Relaxed structures: Sr2YRh4Sb3

One point defect at a time was put into Sr2YRh4Sb3: Rh vacancy (site 3 of 3); Sb vacancy (5-fold site); Sb interstitial. The perfect cell has 30 atoms. Its lattice was held, and the atoms relaxed.

A neutral Rh vacancy (site 3 of 3) in Sr2YRh4Sb3 (P-4m2), 30-atom cell, relaxed in r2SCAN:
29
Lattice="4.4541 -4.4541 0 4.4541 8.9081 0 0 0 11.3294" pbc="T T T"
Y 4.454 4.522 -0.001
Y 4.454 8.841 -0.001
Sb 2.26 -2.241 0.08
Sb 6.649 2.241 0.08
Rh 2.228 0.043 1.629
Rh 2.226 4.412 1.629
Rh 6.681 4.454 1.683
Sr 4.46 -2.234 2.976
Sr 4.448 2.234 2.976
Sr 4.454 6.681 3.031
Sb 2.239 0.002 4.226
Sb 6.669 -0.002 4.226
Sb 6.681 4.454 4.269
Rh 2.231 -2.216 5.68
Rh 0.019 0.01 5.652
Rh 4.454 0 5.671
Rh 2.227 2.227 5.672
Rh 6.677 2.216 5.68
Rh 4.435 4.444 5.652
Sb 4.455 -2.231 7.101
Sb 4.454 2.231 7.101
Sb 4.454 6.681 7.06
Sr 2.247 0.028 8.309
Sr 6.661 -0.028 8.309
Sr 6.681 4.454 8.27
Rh 4.404 -2.313 9.689
Rh 4.504 2.313 9.689
Y 4.454 0 11.313
Sb 2.227 2.227 11.263

A neutral Rh vacancy (site 3 of 3) in Sr2YRh4Sb3 (P-4m2), 30-atom cell, relaxed in PBEsol:
29
Lattice="4.4052 -4.4052 0 4.4052 8.8104 0 0 0 11.2863" pbc="T T T"
Sb 2.24 -2.219 0.079
Sb 6.571 2.219 0.079
Rh 2.203 0.042 1.614
Rh 2.202 4.363 1.614
Rh 6.608 4.405 1.669
Sr 4.412 -2.215 2.95
Sr 4.398 2.215 2.95
Sr 4.405 6.608 3.002
Sb 2.216 -0.001 4.196
Sb 6.595 0.001 4.196
Sb 6.608 4.405 4.242
Rh 0.02 -0.002 5.639
Rh 2.203 2.203 5.647
Rh 4.385 4.407 5.639
Rh 2.196 -2.193 5.666
Rh 4.405 0 5.651
Rh 6.614 2.193 5.666
Sb 4.404 -2.21 7.081
Sb 4.406 2.21 7.081
Sb 4.405 6.608 7.09
Sr 2.231 0.031 8.29
Sr 6.579 -0.031 8.29
Sr 6.608 4.405 8.253
Rh 4.358 -2.283 9.655
Rh 4.452 2.283 9.655
Sb 2.203 2.203 11.221
Y 4.405 0 11.267
Y 4.405 4.488 11.267
Y 4.406 8.727 11.267

A neutral Sb vacancy (5-fold site) in Sr2YRh4Sb3 (P-4m2), 30-atom cell, relaxed in r2SCAN:
29
Lattice="4.4541 -4.4541 0 4.4541 8.9081 0 0 0 11.3294" pbc="T T T"
Sb 2.248 -2.232 0.044
Sb 6.66 2.232 0.044
Y 8.897 4.446 0.049
Y 4.465 4.462 0.049
Rh 2.242 0.033 1.63
Rh 2.212 4.421 1.63
Rh 6.681 4.454 1.727
Sr 4.431 -2.225 3.031
Sr 4.477 2.225 3.031
Sr 4.454 6.681 3.064
Sb 2.216 -0.004 4.24
Sb 2.238 4.458 4.24
Sb 6.681 4.454 4.355
Rh 4.488 -4.368 5.646
Rh 2.289 -2.192 5.648
Rh 4.454 0 5.633
Rh 6.62 2.192 5.648
Rh 4.42 4.368 5.646
Rh 2.227 2.227 5.657
Sb 4.478 -2.181 7.082
Sb 4.43 2.181 7.082
Sr 2.08 -0.124 8.237
Sr 6.681 4.454 8.168
Sr 2.374 4.578 8.237
Rh 4.392 -2.278 9.677
Rh 4.516 2.278 9.677
Rh 4.454 6.681 9.849
Sb 2.227 2.227 11.234
Y 4.454 0 11.251

A neutral Sb vacancy (5-fold site) in Sr2YRh4Sb3 (P-4m2), 30-atom cell, relaxed in PBEsol:
29
Lattice="4.4052 -4.4052 0 4.4052 8.8104 0 0 0 11.2863" pbc="T T T"
Sb 2.215 -2.204 0.043
Sb 6.596 2.204 0.043
Y 4.416 4.408 0.03
Y 8.8 4.402 0.03
Rh 2.212 0.037 1.622
Rh 2.193 4.368 1.622
Rh 6.608 4.405 1.705
Sr 4.384 -2.203 3.026
Sr 4.426 2.203 3.026
Sr 4.405 6.608 3.01
Sb 2.183 -0.015 4.223
Sb 2.222 4.42 4.223
Sb 6.608 4.405 4.318
Rh 4.405 0 5.611
Rh 2.203 2.203 5.633
Rh 0.019 -0.016 5.662
Rh 6.641 2.183 5.663
Rh 4.386 4.422 5.662
Rh 6.575 6.627 5.663
Sb 4.399 -2.187 7.029
Sb 4.411 2.187 7.029
Sr 2.083 -0.094 8.224
Sr 6.608 4.405 8.18
Sr 2.322 4.5 8.224
Rh 4.338 -2.246 9.626
Rh 4.473 2.246 9.626
Rh 4.405 6.608 9.763
Y 4.405 0 11.217
Sb 2.203 2.203 11.187

A neutral Sb interstitial in Sr2YRh4Sb3 (P-4m2), 30-atom cell, relaxed in r2SCAN:
{"group": "C2", "cell": {"a": 18.897, "b": 6.299, "c": 11.329, "beta": 90.0}, "sites": [["Rh", "2b", 0, 0.1364, 0.5], ["Rh", "2b", 0, 0.6646, 0.5], ["Rh", "4c", 0.0866, 0.4164, 0.1627], ["Rh", "4c", 0.1102, 0.8218, 0.8484], ["Rh", "4c", 0.1691, 0.6616, 0.4959], ["Rh", "4c", 0.1742, 0.157, 0.5036], ["Rh", "4c", 0.2328, 0.4721, 0.8615], ["Sb", "4c", 0.01, 0.117, 0.8816], ["Sb", "4c", 0.084, 0.3945, 0.3904], ["Sb", "4c", 0.0877, 0.9109, 0.6224], ["Sb", "4c", 0.171, 0.6787, 0.0401], ["Sb", "4c", 0.2477, 0.4167, 0.6313], ["Sr", "4c", 0.0841, 0.4237, 0.7064], ["Sr", "4c", 0.0914, 0.8823, 0.2877], ["Sr", "4c", 0.2465, 0.4172, 0.2699], ["Y", "2a", 0, 0.6336, 0], ["Y", "4c", 0.1594, 0.1794, 0.9956]]}

A neutral Sb interstitial in Sr2YRh4Sb3 (P-4m2), 30-atom cell, relaxed in PBEsol:
{"group": "C2", "cell": {"a": 18.69, "b": 6.23, "c": 11.286, "beta": 90.0}, "sites": [["Rh", "2b", 0, 0.1363, 0.5], ["Rh", "2b", 0, 0.6647, 0.5], ["Rh", "4c", 0.0863, 0.4168, 0.1625], ["Rh", "4c", 0.1112, 0.8173, 0.8491], ["Rh", "4c", 0.1701, 0.6628, 0.4956], ["Rh", "4c", 0.1732, 0.1552, 0.5036], ["Rh", "4c", 0.232, 0.4756, 0.8621], ["Sb", "4c", 0.0101, 0.1145, 0.8811], ["Sb", "4c", 0.0841, 0.3959, 0.3891], ["Sb", "4c", 0.0874, 0.9089, 0.6252], ["Sb", "4c", 0.1716, 0.6818, 0.0425], ["Sb", "4c", 0.2471, 0.4168, 0.6332], ["Sr", "4c", 0.0837, 0.4219, 0.7066], ["Sr", "4c", 0.0916, 0.8833, 0.2876], ["Sr", "4c", 0.2464, 0.4172, 0.2693], ["Y", "2a", 0, 0.6343, 0], ["Y", "4c", 0.1589, 0.1808, 0.9949]]}
